Monoclinic GaAl5Sb4As2 from first principles

GaAl5Sb4As2 was built from GaAl5As6 (Pmm2; itself made from AlAs by substitution) by replacing 66.7% of the As by Sb in an ordered pattern.

Method
Structure relaxed by r2SCAN in the program VASP. Also run on that structure: the hybrid HSE06@PBE (GPAW). Relaxed separately: PBE (VASP).

Computing times, on virtual CPUs of a shared server
Method | k-points | One run
r2SCAN (VASP) | 7×2×5 | not given
r2SCAN (GPAW) | 7×2×5 | 6.2 min on 8 CPUs
PBE (VASP) | 7×2×5 | not given
LAK (VASP) | 7×2×5 | not given
HSE06@PBE (GPAW) | 4×1×3 | 80 s on 4 CPUs
One run is the wall time to compute the 12-atom cell from scratch, at fixed geometry with those k-points, plus any analysis of its bands, orbitals and charges, which differs between methods.

Structure
The crystal is monoclinic, Pm (No. 6), with a = 5.997 Å, b = 4.248 Å, c = 12.757 Å, β = 90.0°. Its sites are Al 1a (0.976, 0, 0.8336), 1a (0.013, 0, 0.1757), 1b (0.476, 1/2, 0.3329), 1a (0.012, 0, 0.4904), 1b (0.512, 1/2, 0.6766); Ga 1b (0.511, 1/2, 0.9911); As 1b (0.752, 1/2, 0.8339), 1a (0.252, 0, 0.3332); Sb 1a (0.250, 0, 0.9985), 1b (0.748, 1/2, 0.1673), 1b (0.748, 1/2, 0.4985), 1a (0.248, 0, 0.6683).

Properties
Property | r2SCAN | HSE06@PBE | PBE
Band gap (eV) | 1.25 | 1.52 | 0.82
Formation energy (eV/atom) | −0.348 | n/a | −0.247
Volume per atom (Å³) | 27.08 | n/a | 27.84
Harmonic-mean electron mass (m_e) | 0.250 | n/a | 0.075
Harmonic-mean hole mass (m_e) | 0.20 | n/a | 0.15

In r2SCAN the gap is indirect; the valence edge is mainly Sb p.

Stability
At 0 K, the machine-learned potential PET-MAD-S 1.6 finds no imaginary vibration in a supercell of 48 atoms. Its r2SCAN energy of mixing from GaAl5As6 and GaAl5Sb6 in the Pmm2 structure is +19 meV/atom.